Relaxed structures: ZnSiN2

Shear strain was applied to ZnSiN2 between [001] and [100]. The strain is the decrease of the right angle between them, in hundredths of a radian. Only the atoms relaxed in the strained cells.

ZnSiN2 (Pna21), relaxed in r2SCAN+D3(BJ)-ATM (our DFT code):
{"group": "Pna2_1", "cell": {"a": 5.223, "b": 6.239, "c": 5.011}, "sites": [["N", "4a", 0.0557, 0.599, 0.3467], ["N", "4a", 0.1074, 0.1517, 0.405], ["Si", "4a", 0.0728, 0.6251, 0.0007], ["Zn", "4a", 0.0835, 0.1245, 0.9998]]}

ZnSiN2 (Pna21), +1.8% shear strain between [001] and [100], relaxed in r2SCAN (our DFT code):
{"group": "Pc", "cell": {"a": 5.022, "b": 6.253, "c": 5.235, "beta": 91.03}, "sites": [["N", "2a", 0.347, 0.1513, 0.0552], ["N", "2a", 0.4044, 0.4019, 0.6066], ["N", "2a", 0.8461, 0.349, 0.9442], ["N", "2a", 0.906, 0.0981, 0.3914], ["Si", "2a", 0.0013, 0.125, 0.0729], ["Si", "2a", 0.5, 0.3752, 0.9275], ["Zn", "2a", 0.5007, 0.1254, 0.4175], ["Zn", "2a", 0.9988, 0.3744, 0.5847]]}

ZnSiN2 (Pna21), +1.8% shear strain between [001] and [100], relaxed in PBEsol (our DFT code):
{"group": "Pc", "cell": {"a": 5.025, "b": 6.235, "c": 5.237, "beta": 91.03}, "sites": [["N", "2a", 0.3481, 0.1498, 0.0564], ["N", "2a", 0.4028, 0.4004, 0.6054], ["N", "2a", 0.8471, 0.3504, 0.9428], ["N", "2a", 0.9044, 0.0996, 0.3926], ["Si", "2a", 0.0012, 0.125, 0.0736], ["Si", "2a", 0.4999, 0.3752, 0.9268], ["Zn", "2a", 0.5015, 0.1254, 0.4171], ["Zn", "2a", 0.9995, 0.3745, 0.5852]]}

ZnSiN2 (Pna21), +1.8% shear strain between [001] and [100], relaxed in vdW-DF-cx (SIESTA):
{"group": "Pc", "cell": {"a": 5.05, "b": 6.282, "c": 5.256, "beta": 91.03}, "sites": [["N", "2a", 0.3485, 0.1494, 0.0563], ["N", "2a", 0.4022, 0.4005, 0.6051], ["N", "2a", 0.8476, 0.3508, 0.9427], ["N", "2a", 0.9039, 0.0995, 0.3927], ["Si", "2a", 0.0012, 0.1252, 0.0731], ["Si", "2a", 0.4999, 0.375, 0.9272], ["Zn", "2a", 0.5016, 0.1262, 0.4188], ["Zn", "2a", 0.9994, 0.3736, 0.584]]}

ZnSiN2 (Pna21), +3.6% shear strain between [001] and [100], relaxed in r2SCAN (our DFT code):
{"group": "Pc", "cell": {"a": 5.023, "b": 6.253, "c": 5.236, "beta": 92.06}, "sites": [["N", "2a", 0.3475, 0.1515, 0.0548], ["N", "2a", 0.4035, 0.4019, 0.6056], ["N", "2a", 0.8457, 0.3491, 0.944], ["N", "2a", 0.9068, 0.0981, 0.3905], ["Si", "2a", 0.002, 0.1251, 0.0731], ["Si", "2a", 0.4994, 0.3753, 0.9276], ["Zn", "2a", 0.5017, 0.1254, 0.4187], ["Zn", "2a", 0.9978, 0.3742, 0.5857]]}

ZnSiN2 (Pna21), +3.6% shear strain between [001] and [100], relaxed in PBEsol (our DFT code):
{"group": "Pc", "cell": {"a": 5.025, "b": 6.235, "c": 5.238, "beta": 92.06}, "sites": [["N", "2a", 0.3485, 0.1499, 0.0559], ["N", "2a", 0.4019, 0.4005, 0.6043], ["N", "2a", 0.8467, 0.3505, 0.9426], ["N", "2a", 0.9051, 0.0996, 0.3917], ["Si", "2a", 0.0019, 0.125, 0.0738], ["Si", "2a", 0.4992, 0.3753, 0.927], ["Zn", "2a", 0.5025, 0.1253, 0.4183], ["Zn", "2a", 0.9985, 0.3744, 0.5863]]}

ZnSiN2 (Pna21), +3.6% shear strain between [001] and [100], relaxed in vdW-DF-cx (SIESTA):
{"group": "Pc", "cell": {"a": 5.051, "b": 6.282, "c": 5.257, "beta": 92.06}, "sites": [["N", "2a", 0.349, 0.1495, 0.0559], ["N", "2a", 0.4015, 0.4005, 0.604], ["N", "2a", 0.8473, 0.351, 0.9423], ["N", "2a", 0.9045, 0.0995, 0.3916], ["Si", "2a", 0.0019, 0.1253, 0.0733], ["Si", "2a", 0.4993, 0.3751, 0.9274], ["Zn", "2a", 0.5024, 0.126, 0.4203], ["Zn", "2a", 0.9986, 0.3735, 0.5851]]}

ZnSiN2 (Pna21), +5.4% shear strain between [001] and [100], relaxed in r2SCAN (our DFT code):
{"group": "Pc", "cell": {"a": 5.024, "b": 6.253, "c": 5.237, "beta": 93.09}, "sites": [["N", "2a", 0.3479, 0.1517, 0.0543], ["N", "2a", 0.4027, 0.4019, 0.6044], ["N", "2a", 0.8452, 0.3493, 0.9439], ["N", "2a", 0.9076, 0.0981, 0.3897], ["Si", "2a", 0.0028, 0.1252, 0.0734], ["Si", "2a", 0.4988, 0.3755, 0.9277], ["Zn", "2a", 0.5026, 0.1253, 0.4199], ["Zn", "2a", 0.9968, 0.3741, 0.5867]]}

ZnSiN2 (Pna21), +5.4% shear strain between [001] and [100], relaxed in PBEsol (our DFT code):
{"group": "Pc", "cell": {"a": 5.026, "b": 6.235, "c": 5.239, "beta": 93.09}, "sites": [["N", "2a", 0.349, 0.1501, 0.0554], ["N", "2a", 0.4011, 0.4005, 0.6032], ["N", "2a", 0.8463, 0.3507, 0.9424], ["N", "2a", 0.9058, 0.0995, 0.3909], ["Si", "2a", 0.0027, 0.1251, 0.0741], ["Si", "2a", 0.4986, 0.3754, 0.9271], ["Zn", "2a", 0.5034, 0.1253, 0.4196], ["Zn", "2a", 0.9975, 0.3742, 0.5873]]}

ZnSiN2 (Pna21), +5.4% shear strain between [001] and [100], relaxed in r2SCAN+D3(BJ)-ATM (our DFT code):
{"group": "Pc", "cell": {"a": 5.013, "b": 6.239, "c": 5.225, "beta": 93.09}, "sites": [["N", "2a", 0.3481, 0.1515, 0.0544], ["N", "2a", 0.4024, 0.4017, 0.6041], ["N", "2a", 0.8454, 0.3495, 0.9437], ["N", "2a", 0.9073, 0.0982, 0.3899], ["Si", "2a", 0.0028, 0.1252, 0.0735], ["Si", "2a", 0.4988, 0.3754, 0.9276], ["Zn", "2a", 0.5028, 0.1253, 0.4202], ["Zn", "2a", 0.9969, 0.374, 0.5866]]}

ZnSiN2 (Pna21), +5.4% shear strain between [001] and [100], relaxed in vdW-DF-cx (SIESTA):
{"group": "Pc", "cell": {"a": 5.052, "b": 6.282, "c": 5.258, "beta": 93.09}, "sites": [["N", "2a", 0.3493, 0.1497, 0.0551], ["N", "2a", 0.4007, 0.4004, 0.6025], ["N", "2a", 0.8467, 0.351, 0.9421], ["N", "2a", 0.9052, 0.0996, 0.391], ["Si", "2a", 0.0026, 0.1253, 0.0739], ["Si", "2a", 0.4987, 0.3753, 0.9274], ["Zn", "2a", 0.5034, 0.1257, 0.4212], ["Zn", "2a", 0.9976, 0.3737, 0.5868]]}
